Relaxed structures: MgTi2O5

In MgTi2O5, one Ti atom in 12 was replaced by Ru, Pd or Pt. All runs used one cell of 48 atoms, in which the atoms and the lattice relaxed.

MgTi2O5 (Cmcm), relaxed in r2SCAN+D3(BJ):
{"group": "Cmcm", "cell": {"a": 3.722, "b": 9.695, "c": 9.975}, "sites": [["Mg", "4c", 0, 0.1963, 0.25], ["O", "4c", 0, 0.2173, 0.75], ["O", "8f", 0, 0.0466, 0.1133], ["O", "8f", 0, 0.3139, 0.0623], ["Ti", "8f", 0, 0.1329, 0.5671]]}

Ru substituting for Ti in MgTi2O5 (Cmcm), 1 in 12, spin-polarized, relaxed in HSE06:
48
Lattice="5.6046 -4.8459 -0.0032 -5.6046 -4.8459 -0.0032 0 -0.0066 -9.9971" pbc="T T T"
O -0.007 -6.66 -9.374
O -1.861 -1.814 -9.37
O 1.868 -1.815 -9.383
Ti 1.868 -6.15 -9.329
Ti -1.871 -6.137 -9.338
Ti 0.003 -1.291 -9.335
O -0.004 -9.257 -8.874
O -1.864 -4.411 -8.871
O 1.868 -4.41 -8.891
Mg -0.003 -7.803 -7.504
O -1.887 -6.947 -7.489
O 1.868 -6.948 -7.511
Mg -1.865 -2.957 -7.501
Mg 1.868 -2.963 -7.523
O 0.018 -2.101 -7.485
O 1.868 -4.411 -6.163
O 0.033 -9.258 -6.128
O -1.901 -4.412 -6.125
Ti -1.835 -6.143 -5.678
Ti 1.868 -6.137 -5.678
Ti -0.033 -1.297 -5.675
O 0.004 -6.642 -5.647
O -1.872 -1.796 -5.644
O 1.868 -1.817 -5.531
O -1.8 -7.9 -4.393
O 1.868 -7.862 -4.384
Ru 1.868 -3.498 -4.37
O -0.068 -3.054 -4.389
Ti 0.011 -8.425 -4.329
Ti -1.879 -3.579 -4.326
O -1.851 -5.306 -3.876
O 1.868 -5.291 -3.888
O -0.017 -0.46 -3.873
O 0.02 -7.605 -2.484
Mg -1.852 -6.751 -2.501
Mg 1.868 -6.737 -2.5
O -1.889 -2.759 -2.481
O 1.868 -2.703 -2.502
Mg -0.016 -1.905 -2.497
O -1.868 -5.293 -1.121
O 1.868 -5.289 -1.134
O 0 -0.447 -1.117
Ti 0 -8.398 -0.673
Ti -1.868 -3.552 -0.67
Ti 1.868 -3.559 -0.684
O -1.868 -7.891 -0.626
O 1.868 -7.881 -0.594
O -0.001 -3.045 -0.623

Ru substituting for Ti in MgTi2O5 (Cmcm), 1 in 12, spin-polarized, relaxed in PBEsol:
48
Lattice="5.619 -4.848 -0.0033 -5.619 -4.848 -0.0033 0 -0.0068 -9.9884" pbc="T T T"
O -0.007 -6.658 -9.367
O -1.866 -1.81 -9.363
O 1.873 -1.811 -9.38
Ti 1.873 -6.154 -9.326
Ti -1.876 -6.141 -9.337
Ti 0.003 -1.293 -9.333
O -0.002 -9.257 -8.859
O -1.871 -4.409 -8.856
O 1.873 -4.408 -8.873
Mg -0.004 -7.786 -7.5
O -1.893 -6.948 -7.485
O 1.873 -6.945 -7.5
Mg -1.869 -2.938 -7.497
Mg 1.873 -2.948 -7.514
O 0.02 -2.1 -7.482
O 1.873 -4.408 -6.154
O 0.039 -9.257 -6.136
O -1.912 -4.409 -6.133
Ti 1.873 -6.15 -5.661
Ti -1.84 -6.141 -5.672
Ti -0.033 -1.293 -5.669
O -0.002 -6.644 -5.638
O -1.871 -1.796 -5.634
O 1.873 -1.813 -5.524
O -1.814 -7.923 -4.391
O 1.873 -7.858 -4.38
Ru 1.873 -3.492 -4.373
O -0.059 -3.075 -4.388
Ti 0.006 -8.425 -4.331
Ti -1.879 -3.577 -4.327
O -1.858 -5.316 -3.868
O 1.873 -5.291 -3.874
O -0.015 -0.468 -3.865
O 0.019 -7.611 -2.483
Mg -1.855 -6.772 -2.498
Mg 1.873 -6.758 -2.496
O -1.892 -2.763 -2.48
O 1.873 -2.715 -2.501
Mg -0.018 -1.924 -2.495
O -1.873 -5.299 -1.13
O 1.873 -5.294 -1.141
O 0 -0.451 -1.127
Ti 0 -8.399 -0.668
Ti -1.873 -3.551 -0.665
Ti 1.873 -3.556 -0.676
O -1.871 -7.898 -0.622
O 1.873 -7.886 -0.592
O -0.002 -3.05 -0.618

Ru substituting for Ti in MgTi2O5 (Cmcm), 1 in 12, spin-polarized, relaxed in r2SCAN:
48
Lattice="5.6252 -4.8567 -0.0035 -5.6252 -4.8567 -0.0035 0 -0.0072 -10.0085" pbc="T T T"
O -0.007 -6.671 -9.381
O -1.868 -1.815 -9.377
O 1.875 -1.816 -9.392
Ti -1.878 -6.152 -9.349
Ti 1.875 -6.164 -9.339
Ti 0.003 -1.295 -9.345
O -0.003 -9.274 -8.877
O -1.872 -4.417 -8.874
O 1.875 -4.416 -8.892
Mg -0.004 -7.812 -7.515
O -1.894 -6.974 -7.5
O 1.875 -6.975 -7.518
Mg -1.871 -2.956 -7.511
Mg 1.875 -2.961 -7.53
O 0.019 -2.117 -7.496
O 1.875 -4.419 -6.173
O 0.035 -9.274 -6.145
O -1.91 -4.417 -6.141
O 0.001 -6.656 -5.657
Ti -1.842 -6.155 -5.688
Ti 1.875 -6.159 -5.684
O -1.876 -1.799 -5.654
Ti -0.033 -1.298 -5.685
O 1.875 -1.817 -5.546
O -1.809 -7.924 -4.393
O 1.875 -7.878 -4.386
Ru 1.875 -3.506 -4.375
O -0.066 -3.067 -4.389
Ti 0.009 -8.442 -4.333
Ti -1.884 -3.585 -4.33
O -1.859 -5.324 -3.875
O 1.875 -5.309 -3.885
O -0.016 -0.467 -3.872
O 0.02 -7.611 -2.487
Mg -1.857 -6.773 -2.503
Mg 1.875 -6.761 -2.501
O -1.896 -2.754 -2.484
O 1.875 -2.699 -2.502
Mg -0.018 -1.917 -2.499
O -1.874 -5.308 -1.13
O 1.875 -5.304 -1.143
O -0.001 -0.452 -1.127
Ti 0 -8.416 -0.676
Ti -1.875 -3.559 -0.672
Ti 1.875 -3.564 -0.685
O -1.874 -7.911 -0.63
O 1.875 -7.901 -0.599
O -0.001 -3.054 -0.626

Ru substituting for Ti in MgTi2O5 (Cmcm), 1 in 12, spin-polarized, relaxed in r2SCAN+D3(BJ):
48
Lattice="5.6152 -4.8417 -0.0033 -5.6152 -4.8417 -0.0033 0 -0.0068 -9.9695" pbc="T T T"
O 1.872 -1.807 -9.355
O -0.006 -6.648 -9.344
Ti -1.874 -6.134 -9.312
Ti 1.872 -6.144 -9.303
O -1.866 -1.806 -9.341
Ti 0.002 -1.292 -9.308
O 1.872 -4.4 -8.853
O -0.003 -9.244 -8.839
O -1.868 -4.402 -8.836
Mg -0.004 -7.785 -7.485
O -1.889 -6.958 -7.471
O 1.872 -6.959 -7.488
Mg -1.868 -2.943 -7.482
Mg 1.872 -2.948 -7.499
O 0.017 -2.117 -7.468
O 1.872 -4.404 -6.153
O 0.036 -9.243 -6.125
O -1.908 -4.402 -6.121
Ti -1.84 -6.135 -5.665
Ti 1.872 -6.141 -5.662
Ti -0.032 -1.294 -5.662
O 0.001 -6.633 -5.634
O -1.872 -1.791 -5.631
O 1.872 -1.807 -5.528
O -1.807 -7.903 -4.375
O 1.872 -7.856 -4.368
Ru 1.872 -3.495 -4.358
O -0.065 -3.061 -4.372
Ti 0.01 -8.414 -4.316
Ti -1.881 -3.572 -4.313
O -1.856 -5.309 -3.857
O 1.872 -5.294 -3.865
O -0.015 -0.467 -3.853
O 0.02 -7.581 -2.478
Mg -1.854 -6.755 -2.493
Mg 1.872 -6.743 -2.49
O -1.892 -2.74 -2.475
O 1.872 -2.684 -2.491
Mg -0.018 -1.914 -2.49
O -1.871 -5.294 -1.13
O 1.872 -5.288 -1.141
O -0.001 -0.452 -1.127
Ti 0 -8.39 -0.672
Ti 1.872 -3.551 -0.681
Ti -1.872 -3.548 -0.669
O -1.87 -7.889 -0.626
O 1.872 -7.879 -0.598
O -0.002 -3.047 -0.623

Pd substituting for Ti in MgTi2O5 (Cmcm), 1 in 12, relaxed in HSE06:
48
Lattice="5.6042 -4.8524 0.0019 -5.6042 -4.8524 0.0019 0 0.0038 -9.9821" pbc="T T T"
O -0.014 -6.66 -9.362
O -1.854 -1.808 -9.364
O 1.868 -1.801 -9.361
Ti 1.868 -6.156 -9.278
Ti -1.872 -6.13 -9.327
Ti 0.004 -1.277 -9.329
O -0.008 -9.256 -8.851
O -1.86 -4.404 -8.853
O 1.868 -4.404 -8.868
Mg 0.008 -7.801 -7.479
O -1.884 -6.945 -7.467
O 1.868 -6.934 -7.508
Mg -1.876 -2.949 -7.481
Mg 1.868 -2.946 -7.519
O 0.016 -2.093 -7.469
O 0.036 -9.272 -6.11
O -1.904 -4.419 -6.112
O 1.868 -4.364 -6.127
Ti -1.822 -6.151 -5.671
Ti -0.046 -1.298 -5.673
O 0.011 -6.658 -5.628
Ti 1.868 -6.123 -5.571
O -1.879 -1.805 -5.629
O 1.868 -1.761 -5.497
O -1.806 -7.925 -4.404
O 1.868 -7.889 -4.363
Pd 1.868 -3.445 -4.397
O -0.062 -3.073 -4.406
Ti 0.012 -8.455 -4.309
Ti -1.88 -3.603 -4.31
O -1.827 -5.318 -3.86
O 1.868 -5.333 -3.885
O -0.041 -0.466 -3.862
O 0.013 -7.623 -2.48
Mg -1.858 -6.762 -2.493
Mg 1.868 -6.743 -2.478
O -1.881 -2.77 -2.482
O 1.868 -2.677 -2.512
Mg -0.01 -1.91 -2.495
O -1.872 -5.298 -1.115
O 1.868 -5.295 -1.129
O 0.004 -0.445 -1.117
Ti -0.002 -8.406 -0.661
Ti -1.866 -3.554 -0.663
Ti 1.868 -3.581 -0.686
O -1.873 -7.902 -0.626
O 1.868 -7.887 -0.587
O 0.005 -3.05 -0.628

Pd substituting for Ti in MgTi2O5 (Cmcm), 1 in 12, relaxed in PBEsol:
48
Lattice="5.6192 -4.8581 0.0018 -5.6192 -4.8581 0.0018 0 0.0037 -9.9757" pbc="T T T"
O -0.012 -6.663 -9.356
O -1.861 -1.805 -9.357
O 1.873 -1.801 -9.362
Ti 1.873 -6.159 -9.279
Ti -1.876 -6.14 -9.328
Ti 0.003 -1.282 -9.33
O -0.006 -9.265 -8.838
O -1.867 -4.407 -8.84
O 1.873 -4.404 -8.849
Mg 0.006 -7.794 -7.477
O -1.89 -6.951 -7.467
O 1.873 -6.939 -7.497
Mg -1.879 -2.936 -7.479
Mg 1.873 -2.932 -7.507
O 0.017 -2.093 -7.469
O 0.046 -9.279 -6.116
O -1.919 -4.421 -6.118
O 1.873 -4.377 -6.131
Ti -1.826 -6.159 -5.666
Ti -0.047 -1.301 -5.668
O 0.005 -6.668 -5.624
Ti 1.873 -6.144 -5.572
O -1.878 -1.81 -5.626
O 1.873 -1.756 -5.494
O -1.809 -7.931 -4.401
O 1.873 -7.893 -4.361
Pd 1.873 -3.451 -4.392
O -0.064 -3.073 -4.402
Ti 0.012 -8.464 -4.313
Ti -1.885 -3.606 -4.314
O -1.826 -5.327 -3.85
O 1.873 -5.346 -3.879
O -0.047 -0.469 -3.852
O 0.016 -7.634 -2.478
Mg -1.859 -6.787 -2.493
Mg 1.873 -6.764 -2.474
O -1.889 -2.776 -2.48
O 1.873 -2.681 -2.5
Mg -0.014 -1.929 -2.495
O -1.875 -5.308 -1.125
O 1.873 -5.303 -1.13
O 0.002 -0.449 -1.126
Ti -0.001 -8.415 -0.656
Ti -1.872 -3.557 -0.658
Ti 1.873 -3.578 -0.676
O -1.876 -7.914 -0.621
O 1.873 -7.9 -0.584
O 0.003 -3.056 -0.623

Pd substituting for Ti in MgTi2O5 (Cmcm), 1 in 12, relaxed in r2SCAN:
48
Lattice="5.6262 -4.8645 0.0026 -5.6262 -4.8645 0.0026 0 0.0053 -9.9953" pbc="T T T"
O -0.013 -6.672 -9.368
O -1.862 -1.807 -9.37
O 1.875 -1.802 -9.371
Ti 1.875 -6.168 -9.288
Ti -1.879 -6.146 -9.338
Ti 0.003 -1.281 -9.341
O -0.008 -9.275 -8.855
O -1.868 -4.41 -8.857
O 1.875 -4.409 -8.867
Mg 0.007 -7.813 -7.489
O -1.891 -6.973 -7.479
O 1.875 -6.964 -7.514
Mg -1.882 -2.949 -7.492
Mg 1.875 -2.942 -7.526
O 0.016 -2.109 -7.481
O 0.038 -9.288 -6.124
O -1.914 -4.424 -6.127
O 1.875 -4.378 -6.146
Ti -1.828 -6.166 -5.682
Ti -0.047 -1.301 -5.684
O 0.009 -6.671 -5.64
Ti 1.875 -6.143 -5.585
O -1.884 -1.807 -5.643
O 1.875 -1.758 -5.518
O -1.808 -7.938 -4.402
O 1.875 -7.907 -4.364
Pd 1.875 -3.454 -4.4
O -0.067 -3.073 -4.404
Ti 0.014 -8.475 -4.312
Ti -1.889 -3.611 -4.315
O 1.875 -5.355 -3.883
O -1.834 -5.334 -3.857
O -0.042 -0.47 -3.86
O 0.015 -7.63 -2.481
Mg -1.863 -6.787 -2.496
Mg 1.875 -6.767 -2.477
O -1.89 -2.766 -2.483
O 1.875 -2.671 -2.505
Mg -0.013 -1.922 -2.499
O -1.878 -5.316 -1.124
O 1.875 -5.312 -1.133
O 0.003 -0.451 -1.126
Ti -0.002 -8.427 -0.662
Ti -1.874 -3.563 -0.665
Ti 1.875 -3.587 -0.685
O -1.879 -7.925 -0.628
O 1.875 -7.911 -0.59
O 0.003 -3.06 -0.63

Pd substituting for Ti in MgTi2O5 (Cmcm), 1 in 12, relaxed in r2SCAN+D3(BJ):
48
Lattice="5.6163 -4.8486 0.0029 -5.6163 -4.8486 0.0029 0 0.0059 -9.9551" pbc="T T T"
O -0.012 -6.646 -9.329
Ti -1.875 -6.127 -9.3
Ti 1.872 -6.146 -9.252
O -1.86 -1.798 -9.332
O 1.872 -1.793 -9.334
Ti 0.003 -1.278 -9.303
O -0.007 -9.243 -8.815
O -1.865 -4.394 -8.818
O 1.872 -4.392 -8.826
Mg 0.007 -7.784 -7.458
O 1.872 -6.945 -7.48
Mg -1.879 -2.935 -7.461
Mg 1.872 -2.926 -7.493
O 0.014 -2.107 -7.453
O -1.886 -6.956 -7.45
O 0.04 -9.256 -6.103
O -1.912 -4.408 -6.106
O 1.872 -4.363 -6.126
Ti -1.826 -6.145 -5.657
Ti -0.046 -1.297 -5.66
O 0.008 -6.648 -5.615
Ti 1.872 -6.124 -5.564
O -1.88 -1.8 -5.618
O 1.872 -1.748 -5.5
O -1.806 -7.916 -4.383
Pd 1.872 -3.443 -4.381
O -0.066 -3.068 -4.386
Ti 0.014 -8.445 -4.295
O 1.872 -7.881 -4.345
Ti -1.886 -3.596 -4.298
O 1.872 -5.336 -3.862
O -1.832 -5.318 -3.839
O -0.04 -0.47 -3.841
O 0.015 -7.599 -2.471
Mg -1.859 -6.768 -2.486
Mg 1.872 -6.747 -2.467
O -1.887 -2.751 -2.474
O 1.872 -2.657 -2.493
Mg -0.013 -1.92 -2.489
O -1.874 -5.3 -1.123
O 1.872 -5.296 -1.13
O 0.002 -0.452 -1.126
Ti -0.001 -8.4 -0.658
Ti -1.871 -3.551 -0.661
Ti 1.872 -3.572 -0.681
O -1.875 -7.901 -0.624
O 1.872 -7.888 -0.588
O 0.003 -3.053 -0.627

Pt substituting for Ti in MgTi2O5 (Cmcm), 1 in 12, relaxed in HSE06:
48
Lattice="5.6097 -4.8568 -0.0026 -5.6097 -4.8568 -0.0026 0 -0.0053 -9.9911" pbc="T T T"
O -0.016 -6.674 -9.375
O -1.854 -1.817 -9.372
O 1.87 -1.811 -9.374
Ti 1.87 -6.172 -9.294
Ti -1.875 -6.142 -9.34
Ti 0.006 -1.285 -9.337
O -0.007 -9.273 -8.866
O -1.863 -4.416 -8.864
O 1.87 -4.419 -8.886
Mg 0.006 -7.813 -7.495
O -1.892 -6.959 -7.48
O 1.87 -6.951 -7.526
Mg -1.876 -2.956 -7.492
Mg 1.87 -2.965 -7.537
O 0.022 -2.102 -7.477
O 0.033 -9.284 -6.128
O -1.903 -4.427 -6.125
O 1.87 -4.38 -6.144
Ti -1.818 -6.153 -5.688
Ti -0.052 -1.297 -5.685
O 0.011 -6.668 -5.647
Ti 1.87 -6.143 -5.586
O -1.88 -1.812 -5.644
O 1.87 -1.747 -5.485
O -1.795 -7.951 -4.416
O 1.87 -7.906 -4.382
Pt 1.87 -3.45 -4.398
O -0.075 -3.094 -4.414
Ti 0.013 -8.47 -4.318
Ti -1.883 -3.613 -4.315
O 1.87 -5.36 -3.89
O -1.824 -5.332 -3.871
O -0.046 -0.475 -3.869
O 0.017 -7.635 -2.486
Mg -1.852 -6.764 -2.494
Mg 1.87 -6.752 -2.485
O -1.887 -2.778 -2.484
O 1.87 -2.664 -2.509
Mg -0.018 -1.907 -2.491
O -1.872 -5.3 -1.117
O 1.87 -5.296 -1.137
O 0.002 -0.443 -1.115
Ti -0.003 -8.412 -0.667
Ti -1.867 -3.555 -0.664
Ti 1.87 -3.583 -0.689
O -1.873 -7.908 -0.633
O 1.87 -7.89 -0.59
O 0.003 -3.051 -0.631

Pt substituting for Ti in MgTi2O5 (Cmcm), 1 in 12, relaxed in PBEsol:
48
Lattice="5.6243 -4.8614 -0.0028 -5.6243 -4.8614 -0.0028 0 -0.0057 -9.9848" pbc="T T T"
O -0.014 -6.675 -9.369
O -1.861 -1.814 -9.366
O 1.875 -1.811 -9.375
Ti -1.88 -6.151 -9.341
Ti 1.875 -6.174 -9.296
Ti 0.005 -1.289 -9.338
O -0.004 -9.28 -8.854
O -1.87 -4.419 -8.851
O 1.875 -4.418 -8.867
Mg 0.003 -7.804 -7.493
O -1.898 -6.965 -7.48
O 1.875 -6.953 -7.514
Mg 1.875 -2.951 -7.525
Mg -1.878 -2.943 -7.491
O 0.023 -2.104 -7.477
O 0.042 -9.289 -6.134
O -1.917 -4.428 -6.132
O 1.875 -4.391 -6.142
Ti -1.823 -6.16 -5.684
Ti -0.052 -1.299 -5.681
O 0.003 -6.677 -5.642
Ti 1.875 -6.168 -5.586
O -1.878 -1.816 -5.639
O 1.875 -1.741 -5.479
O -1.802 -7.961 -4.414
O 1.875 -7.906 -4.38
Pt 1.875 -3.454 -4.394
O -0.073 -3.1 -4.411
Ti 0.012 -8.477 -4.322
Ti -1.887 -3.615 -4.319
O 1.875 -5.367 -3.884
O -1.825 -5.339 -3.862
O -0.049 -0.478 -3.86
O 0.019 -7.644 -2.485
Mg -1.853 -6.787 -2.494
Mg 1.875 -6.771 -2.482
O -1.894 -2.783 -2.482
O 1.875 -2.667 -2.498
Mg -0.022 -1.926 -2.491
O -1.875 -5.308 -1.127
O 1.875 -5.303 -1.139
O 0 -0.447 -1.125
Ti -0.001 -8.419 -0.663
Ti -1.873 -3.557 -0.66
Ti 1.875 -3.579 -0.679
O -1.876 -7.919 -0.628
O 1.875 -7.901 -0.587
O 0.001 -3.057 -0.625

Pt substituting for Ti in MgTi2O5 (Cmcm), 1 in 12, relaxed in r2SCAN:
48
Lattice="5.6313 -4.8679 -0.002 -5.6313 -4.8679 -0.002 0 -0.004 -10.003" pbc="T T T"
O -0.015 -6.684 -9.38
Ti -1.882 -6.157 -9.35
O -1.862 -1.816 -9.378
O 1.877 -1.812 -9.383
Ti 1.877 -6.183 -9.303
Ti 0.005 -1.289 -9.348
O -0.006 -9.29 -8.869
O -1.871 -4.422 -8.867
O 1.877 -4.423 -8.884
Mg 0.004 -7.823 -7.504
O -1.899 -6.986 -7.49
O 1.877 -6.977 -7.529
Mg -1.881 -2.955 -7.502
Mg 1.877 -2.961 -7.543
O 0.022 -2.118 -7.488
O 1.877 -4.391 -6.158
O 0.036 -9.299 -6.141
O -1.913 -4.432 -6.139
O 0.008 -6.682 -5.657
Ti -1.825 -6.168 -5.697
O -1.885 -1.814 -5.655
Ti -0.052 -1.3 -5.695
Ti 1.877 -6.165 -5.598
O 1.877 -1.744 -5.502
O -1.801 -7.966 -4.415
O 1.877 -7.921 -4.383
Pt 1.877 -3.457 -4.401
O -0.076 -3.098 -4.413
Ti 0.015 -8.488 -4.321
Ti -1.892 -3.62 -4.319
O 1.877 -5.376 -3.887
O -1.831 -5.347 -3.868
O -0.046 -0.479 -3.866
O 0.018 -7.641 -2.488
Mg -1.857 -6.787 -2.497
Mg 1.877 -6.774 -2.485
O -1.895 -2.773 -2.486
O 1.877 -2.658 -2.503
Mg -0.02 -1.919 -2.495
O -1.878 -5.317 -1.127
O 1.877 -5.312 -1.142
O 0.001 -0.449 -1.125
Ti -0.002 -8.431 -0.668
Ti -1.875 -3.563 -0.666
Ti 1.877 -3.587 -0.689
O -1.879 -7.929 -0.635
O 1.877 -7.913 -0.593
O 0.002 -3.061 -0.633

Pt substituting for Ti in MgTi2O5 (Cmcm), 1 in 12, relaxed in r2SCAN+D3(BJ):
48
Lattice="5.6216 -4.8519 -0.0014 -5.6216 -4.8519 -0.0014 0 -0.0029 -9.9624" pbc="T T T"
O -0.013 -6.658 -9.341
Ti 1.874 -6.16 -9.266
Ti -1.878 -6.138 -9.311
O -1.861 -1.807 -9.339
O 1.874 -1.803 -9.346
Ti 0.004 -1.286 -9.31
O -0.006 -9.258 -8.829
O -1.868 -4.406 -8.827
O 1.874 -4.405 -8.843
Mg 0.005 -7.794 -7.473
O -1.894 -6.968 -7.461
O 1.874 -6.958 -7.495
Mg -1.879 -2.942 -7.472
Mg 1.874 -2.944 -7.509
O 0.02 -2.116 -7.46
O 0.037 -9.266 -6.12
O -1.911 -4.415 -6.118
O 1.874 -4.376 -6.137
Ti -1.822 -6.147 -5.672
Ti -0.052 -1.295 -5.671
O 0.007 -6.658 -5.631
Ti 1.874 -6.145 -5.576
O -1.881 -1.806 -5.63
O 1.874 -1.735 -5.485
O -1.798 -7.943 -4.395
O 1.874 -7.895 -4.363
Pt 1.874 -3.445 -4.383
O -0.076 -3.091 -4.394
Ti 0.015 -8.457 -4.303
Ti -1.889 -3.606 -4.302
O 1.874 -5.357 -3.865
O -1.83 -5.331 -3.85
O -0.044 -0.479 -3.848
O 0.018 -7.609 -2.478
Mg -1.853 -6.768 -2.487
Mg 1.874 -6.754 -2.474
O -1.892 -2.758 -2.476
O 1.874 -2.643 -2.491
Mg -0.021 -1.916 -2.485
O -1.873 -5.301 -1.126
O 1.874 -5.296 -1.138
O 0 -0.449 -1.125
Ti -0.001 -8.403 -0.664
Ti -1.873 -3.552 -0.662
Ti 1.874 -3.573 -0.684
O -1.875 -7.905 -0.631
O 1.874 -7.89 -0.591
O 0.001 -3.053 -0.629
